Relaxed structures: KAuCl4

One point defect at a time was put into KAuCl4: Cl vacancy (site 2 of 4); Au interstitial. The perfect cell has 24 atoms. Its lattice was held, and the atoms relaxed.

KAuCl4 (P21/c), relaxed in PBE (VASP):
{"group": "P2_1/c", "cell": {"a": 9.146, "b": 6.586, "c": 12.494, "beta": 97.12}, "sites": [["Au", "2a", 0, 0, 0], ["Au", "2b", 0.5, 0, 0], ["Cl", "4e", 0.0048, 0.6426, 0.6695], ["Cl", "4e", 0.1665, 0.2464, 0.0679], ["Cl", "4e", 0.3823, 0.7075, 0.0457], ["Cl", "4e", 0.4125, 0.5528, 0.3202], ["K", "4e", 0.2863, 0.0578, 0.3148]]}

A neutral Cl vacancy (site 2 of 4) in KAuCl4 (P21/c), 24-atom cell, spin-polarized, relaxed in PBE (VASP):
23
Lattice="0 -6.5865 0 -9.1463 0 0.041 1.494 0 -12.4041" pbc="T T T"
Au -3.021 -1.599 -12.143
Cl 0.399 -3.529 -11.854
Cl -1.656 -6.545 -11.25
K -5.983 -4.51 -10.125
Cl -7.071 -1.261 -10.135
Cl -3.318 -2.5 -10.029
Cl 0.272 -4.678 -8.391
K -0.748 -1.387 -8.379
Cl -5.176 -3.436 -7.141
Cl -7.076 -0.332 -6.742
Au -8.229 -5.001 -6.143
Au -3.724 -4.923 -6.139
Cl -0.217 -3.081 -5.567
Cl -2.247 -0.029 -5.607
Cl -7.628 -5.335 -3.933
Cl -3.872 -3.885 -3.935
K -6.501 -2.036 -3.812
K -1.506 -5.324 -2.456
Cl -0.406 -1.973 -2.241
Cl -4.237 -0.674 -1.841
Cl -5.898 -3.238 -0.615
Cl -7.926 -6.27 -0.525
Au -9.075 -1.612 0.035

A neutral Au interstitial in KAuCl4 (P21/c), 24-atom cell, spin-polarized, relaxed in PBE (VASP):
25
Lattice="0 -6.5865 0 -9.1463 0 0.041 1.494 0 -12.4041" pbc="T T T"
Au -2.927 -1.672 -12.36
Au -7.501 -1.672 -12.339
Cl 0.553 -3.604 -11.734
Cl -1.469 -0.046 -11.592
Cl -2.974 -2.668 -10.275
K -5.648 -4.622 -10.178
Cl -6.815 -1.323 -10.154
K -0.605 -1.241 -8.592
Cl -3.214 -5.613 -8.367
Cl 0.598 -4.554 -8.44
Cl -5.278 -3.079 -6.996
Cl -7.066 -0.3 -6.653
Au -3.674 -4.964 -6.158
Au -3.674 -1.67 -6.158
Au -8.247 -4.965 -6.137
Cl -0.283 -3.044 -5.663
Cl -2.069 -0.262 -5.32
Cl -7.945 -5.375 -3.875
Cl -4.134 -4.316 -3.949
K -6.744 -2.103 -3.725
Cl -0.534 -2.022 -2.162
K -1.701 -5.308 -2.138
Cl -4.375 -0.676 -2.042
Cl -5.879 -3.298 -0.724
Cl -7.903 -6.327 -0.582
